Relaxed structures from a DFT study of Na on Ga's site in GaP (F-43m)

They can include metastable forms, forms that only their symmetry keeps from distorting, and reference structures, such as a clean host or a free molecule. Many lattices were held, and may come from another functional.

A supercell with the defect (31 Ga, 1 Na and 32 P atoms, charge -2), relaxed in r2SCAN:
64
Lattice="0 10.9335 0 -10.9335 0 0 0 0 10.9335" pbc="T T T"
Ga -5.467 -0.001 0
Na -0.009 0.006 0.017
Ga -8.191 2.742 0.042
Ga -5.468 5.467 0
Ga 0 5.466 0
Ga -2.743 8.189 0.042
P -4.089 1.366 1.364
P -6.81 4.123 1.366
P -1.365 4.091 1.364
P -9.567 6.844 1.364
P -4.122 6.811 1.366
P -6.842 9.568 1.364
P -9.464 1.469 1.467
P -1.469 9.464 1.468
Ga -8.191 0.041 2.743
Ga -10.891 2.742 2.743
Ga -5.465 2.726 2.727
Ga -8.207 5.468 2.727
Ga -2.727 5.464 2.727
Ga -5.469 8.206 2.727
Ga -0.042 8.189 2.743
Ga -2.744 10.89 2.743
P -6.81 1.367 4.122
P -1.365 1.366 4.089
P -9.566 4.124 4.122
P -4.097 4.098 4.097
P -6.835 6.836 4.097
P -1.366 6.811 4.122
P -9.567 9.568 4.089
P -4.123 9.567 4.123
Ga -5.468 -0.001 5.469
Ga 0 -0.001 5.467
Ga -8.207 2.726 5.469
Ga -2.727 2.726 5.465
Ga -5.467 5.466 5.467
Ga -0.001 5.467 5.469
Ga -8.207 8.206 5.466
Ga -2.727 8.206 5.469
P -9.567 1.366 6.842
P -4.121 1.367 6.811
P -6.835 4.098 6.835
P -1.366 4.122 6.811
P -9.566 6.814 6.812
P -4.097 6.836 6.835
P -6.812 9.567 6.812
P -1.365 9.568 6.842
Ga -2.742 0.041 8.192
Ga -5.469 2.726 8.207
Ga -0.042 2.741 8.192
Ga -8.207 5.465 8.207
Ga -2.727 5.467 8.207
Ga -10.891 8.193 8.194
Ga -5.466 8.206 8.207
Ga -8.195 10.89 8.194
P -1.464 1.465 9.467
P -9.475 9.477 9.475
P -6.842 1.366 9.566
P -9.567 4.091 9.567
P -4.122 4.123 9.566
P -6.812 6.813 9.566
P -1.365 6.843 9.566
P -4.089 9.568 9.567
Ga -2.742 2.741 10.89
Ga -8.194 8.193 10.89

A supercell with the defect (107 Ga, 1 Na and 108 P atoms, charge -2), relaxed in r2SCAN:
216
Lattice="0 16.4002 0 -16.4002 0 0 0 0 16.4002" pbc="T T T"
Ga -10.95 0 0
Ga -5.45 0 0
Na 0.001 -0.001 -0.001
Ga -13.654 2.746 0.046
Ga -8.2 2.732 0
Ga 0 5.45 0
Ga -10.914 5.486 0.005
Ga -13.669 8.2 0
Ga -8.2 8.2 0
Ga -2.732 8.2 0
Ga -5.486 10.914 0.005
Ga 0 10.95 0
Ga -8.2 13.668 0
Ga -2.746 13.654 0.046
P -9.57 1.366 1.366
P -4.087 1.366 1.366
P -12.264 4.136 1.366
P -6.834 4.102 1.368
P -1.366 4.087 1.366
P -15.034 6.831 1.366
P -9.555 6.845 1.372
P -4.102 6.834 1.368
P -12.299 9.566 1.368
P -6.845 9.555 1.372
P -1.366 9.57 1.366
P -15.035 12.314 1.365
P -9.566 12.299 1.368
P -4.136 12.264 1.366
P -12.314 15.035 1.365
P -6.831 15.034 1.366
P -14.928 1.474 1.474
P -1.474 14.928 1.474
Ga -13.654 0.046 2.746
Ga -8.2 0 2.732
Ga -16.355 2.747 2.747
Ga -10.937 2.736 2.736
Ga -5.456 2.722 2.722
Ga -13.664 5.464 2.736
Ga -8.198 5.465 2.735
Ga -2.722 5.456 2.722
Ga -10.935 8.202 2.735
Ga -5.465 8.198 2.735
Ga 0 8.2 2.732
Ga -13.679 10.945 2.722
Ga -8.202 10.935 2.735
Ga -2.736 10.937 2.736
Ga -10.945 13.679 2.722
Ga -5.464 13.664 2.736
Ga -0.046 13.654 2.746
Ga -2.747 16.355 2.747
P -12.264 1.366 4.136
P -6.834 1.368 4.102
P -1.366 1.366 4.087
P -15.035 4.136 4.136
P -9.564 4.103 4.103
P -4.097 4.097 4.097
P -12.297 6.837 4.103
P -6.832 6.832 4.102
P -1.368 6.834 4.102
P -15.032 9.567 4.101
P -9.568 9.568 4.102
P -4.103 9.564 4.103
P -12.304 12.304 4.097
P -6.837 12.297 4.103
P -1.366 12.264 4.136
P -15.035 15.035 4.086
P -9.567 15.032 4.101
P -4.136 15.035 4.136
Ga 0 0 5.45
Ga -10.914 0.005 5.486
Ga -13.664 2.736 5.464
Ga -8.198 2.735 5.465
Ga -2.722 2.722 5.456
Ga -16.396 5.486 5.486
Ga -10.934 5.467 5.467
Ga -5.462 5.462 5.462
Ga -13.666 8.202 5.465
Ga -8.2 8.2 5.466
Ga -2.735 8.198 5.465
Ga -10.939 10.939 5.462
Ga -5.467 10.934 5.467
Ga -0.005 10.914 5.486
Ga -13.679 13.679 5.455
Ga -8.202 13.666 5.465
Ga -2.736 13.664 5.464
Ga -5.486 16.396 5.486
P -15.034 1.366 6.831
P -9.555 1.372 6.845
P -4.102 1.368 6.834
P -12.297 4.103 6.837
P -6.832 4.102 6.832
P -1.368 4.102 6.834
P -15.028 6.845 6.845
P -9.566 6.834 6.834
P -4.102 6.832 6.832
P -12.298 9.568 6.832
P -6.834 9.566 6.834
P -1.372 9.555 6.845
P -15.032 12.299 6.834
P -9.568 12.298 6.832
P -4.103 12.297 6.837
P -12.299 15.032 6.834
P -6.845 15.028 6.845
P -1.366 15.034 6.831
Ga -13.669 0 8.2
Ga -8.2 0 8.2
Ga -2.732 0 8.2
Ga -10.935 2.735 8.202
Ga -5.465 2.735 8.198
Ga 0 2.732 8.2
Ga -13.666 5.465 8.202
Ga -8.2 5.466 8.2
Ga -2.735 5.465 8.198
Ga -10.934 8.2 8.2
Ga -5.466 8.2 8.2
Ga 0 8.2 8.2
Ga -13.666 10.935 8.198
Ga -8.2 10.934 8.2
Ga -2.735 10.935 8.202
Ga -10.935 13.666 8.198
Ga -5.465 13.666 8.202
Ga 0 13.668 8.2
P -12.299 1.368 9.566
P -6.845 1.372 9.555
P -1.366 1.366 9.57
P -15.032 4.101 9.567
P -9.568 4.102 9.568
P -4.103 4.103 9.564
P -12.298 6.832 9.568
P -6.834 6.834 9.566
P -1.372 6.845 9.555
P -15.028 9.555 9.555
P -9.566 9.566 9.566
P -4.102 9.568 9.568
P -12.297 12.297 9.563
P -6.832 12.298 9.568
P -1.368 12.299 9.566
P -15.034 15.034 9.569
P -9.555 15.028 9.555
P -4.101 15.032 9.567
Ga -5.486 0.005 10.914
Ga -13.679 2.722 10.945
Ga -8.202 2.735 10.935
Ga -2.736 2.736 10.937
Ga -10.939 5.462 10.939
Ga -5.467 5.467 10.934
Ga -0.005 5.486 10.914
Ga -13.666 8.198 10.935
Ga -8.2 8.2 10.934
Ga -2.735 8.202 10.935
Ga -16.396 10.914 10.914
Ga -10.933 10.933 10.933
Ga -5.462 10.939 10.939
Ga -13.664 13.664 10.936
Ga -8.198 13.666 10.935
Ga -2.722 13.679 10.945
Ga -10.914 16.396 10.914
Ga 0 0 10.95
P -15.035 1.365 12.314
P -9.566 1.368 12.299
P -4.136 1.366 12.264
P -12.304 4.097 12.304
P -6.837 4.103 12.297
P -1.366 4.136 12.264
P -15.032 6.834 12.299
P -9.568 6.832 12.298
P -4.103 6.837 12.297
P -12.297 9.563 12.297
P -6.832 9.568 12.298
P -1.368 9.566 12.299
P -15.034 12.263 12.263
P -9.563 12.297 12.297
P -4.097 12.304 12.304
P -12.263 15.034 12.263
P -6.834 15.032 12.299
P -1.365 15.035 12.314
Ga -8.2 0 13.669
Ga -2.746 0.046 13.654
Ga -10.945 2.722 13.679
Ga -5.464 2.736 13.664
Ga -0.046 2.746 13.654
Ga -13.679 5.455 13.679
Ga -8.202 5.465 13.666
Ga -2.736 5.464 13.664
Ga -10.935 8.198 13.666
Ga -5.465 8.202 13.666
Ga 0 8.2 13.669
Ga -13.664 10.936 13.664
Ga -8.198 10.935 13.666
Ga -2.722 10.945 13.679
Ga -16.354 13.653 13.653
Ga -10.936 13.664 13.664
Ga -5.455 13.679 13.679
Ga -13.653 16.354 13.653
P -1.474 1.474 14.928
P -14.926 14.926 14.926
P -12.314 1.365 15.035
P -6.831 1.366 15.034
P -15.035 4.087 15.035
P -9.567 4.101 15.032
P -4.136 4.136 15.035
P -12.299 6.834 15.032
P -6.845 6.845 15.028
P -1.366 6.831 15.034
P -15.034 9.569 15.034
P -9.555 9.555 15.028
P -4.101 9.567 15.032
P -12.263 12.263 15.034
P -6.834 12.299 15.032
P -1.365 12.314 15.035
P -9.569 15.034 15.034
P -4.086 15.035 15.035
Ga -2.747 2.747 16.355
Ga -5.486 5.486 16.396
Ga -10.914 10.914 16.396
Ga -13.653 13.653 16.354

A supercell with the defect (31 Ga, 1 Na and 32 P atoms, charge -2), relaxed in HSE06 with r2SCAN's correction to the forces for the k-mesh:
64
Lattice="0 10.9251 0 -10.9251 0 0 0 0 10.9251" pbc="T T T"
Ga -5.463 -0.001 0
Na -0.006 0.006 0.011
Ga -8.183 2.741 0.041
Ga -5.464 5.463 0
Ga -0.001 5.462 0
Ga -2.741 8.183 0.042
P -4.087 1.365 1.364
P -6.805 4.12 1.366
P -1.365 4.087 1.364
P -9.56 6.838 1.364
P -4.119 6.806 1.366
P -6.837 9.56 1.364
P -9.456 1.469 1.467
P -1.467 9.458 1.467
Ga -8.184 0.041 2.741
Ga -10.883 2.741 2.742
Ga -5.461 2.724 2.725
Ga -8.201 5.464 2.725
Ga -2.725 5.46 2.725
Ga -5.465 8.199 2.725
Ga -0.042 8.183 2.741
Ga -2.742 10.882 2.742
P -6.805 1.367 4.119
P -1.364 1.365 4.087
P -9.558 4.12 4.119
P -4.094 4.095 4.094
P -6.83 6.831 4.094
P -1.366 6.806 4.119
P -9.56 9.56 4.087
P -4.12 9.559 4.12
Ga -5.464 0 5.464
Ga -0.001 -0.001 5.463
Ga -8.2 2.724 5.464
Ga -2.725 2.724 5.461
Ga -5.463 5.462 5.463
Ga 0 5.463 5.464
Ga -8.201 8.2 5.461
Ga -2.726 8.199 5.465
P -9.559 1.365 6.837
P -4.118 1.366 6.806
P -6.83 4.095 6.83
P -1.366 4.119 6.806
P -9.558 6.808 6.807
P -4.094 6.83 6.83
P -6.807 9.559 6.807
P -1.364 9.56 6.837
Ga -2.741 0.041 8.185
Ga -5.464 2.724 8.2
Ga -0.042 2.74 8.184
Ga -8.2 5.461 8.2
Ga -2.725 5.464 8.201
Ga -10.883 8.186 8.187
Ga -5.461 8.199 8.201
Ga -8.186 10.882 8.186
P -1.464 1.466 9.458
P -9.464 9.466 9.464
P -6.837 1.365 9.559
P -9.559 4.088 9.559
P -4.119 4.12 9.558
P -6.807 6.808 9.558
P -1.364 6.838 9.56
P -4.087 9.56 9.56
Ga -2.741 2.74 10.883
Ga -8.187 8.186 10.883

A supercell with the defect (31 Ga, 1 Na and 32 P atoms, charge -2), relaxed in PBEsol with r2SCAN's correction to the forces for the k-mesh:
64
Lattice="0 10.9486 0 -10.9486 0 0 0 0 10.9486" pbc="T T T"
Na -0.006 0.014 0.012
Ga -8.2 2.747 0.043
Ga -5.475 5.476 0.001
Ga -0.001 5.473 0
Ga -2.747 8.201 0.041
Ga -5.475 10.947 0
P -4.093 1.368 1.366
P -6.819 4.129 1.369
P -1.367 4.094 1.366
P -4.125 6.823 1.368
P -9.58 6.854 1.366
P -6.853 9.581 1.366
P -9.481 1.466 1.467
P -1.461 9.486 1.461
Ga -8.2 0.041 2.749
Ga -10.906 2.748 2.75
Ga -5.473 2.729 2.731
Ga -8.219 5.475 2.731
Ga -2.73 5.472 2.73
Ga -5.476 8.217 2.731
Ga -0.042 8.201 2.747
Ga -2.747 10.905 2.747
P -6.819 1.37 4.128
P -1.366 1.368 4.093
P -9.579 4.13 4.13
P -4.102 4.104 4.102
P -6.844 6.846 4.102
P -1.368 6.822 4.126
P -9.58 9.581 4.094
P -4.127 9.58 4.127
Ga -8.22 2.729 5.478
Ga -2.731 2.729 5.473
Ga -5.475 5.473 5.475
Ga -0.001 5.476 5.476
Ga -8.218 8.217 5.473
Ga -2.731 8.217 5.476
Ga -5.475 10.947 5.476
Ga -0.001 10.947 5.475
P -4.127 1.37 6.82
P -6.845 4.103 6.845
P -1.369 4.128 6.82
P -9.578 6.822 6.822
P -4.102 6.846 6.844
P -6.822 9.579 6.822
P -9.581 1.367 6.854
P -1.367 9.581 6.853
Ga -2.748 0.041 8.201
Ga -5.478 2.729 8.219
Ga -0.043 2.746 8.202
Ga -8.219 5.47 8.219
Ga -2.732 5.475 8.218
Ga -10.906 8.202 8.204
Ga -5.473 8.217 8.218
Ga -8.205 10.903 8.205
P -1.464 1.463 9.484
P -9.495 9.494 9.495
P -6.854 1.367 9.58
P -9.581 4.094 9.581
P -4.129 4.129 9.579
P -6.822 6.822 9.578
P -1.367 6.854 9.579
P -4.094 9.581 9.58
Ga -2.749 2.747 10.905
Ga -8.204 8.202 10.905
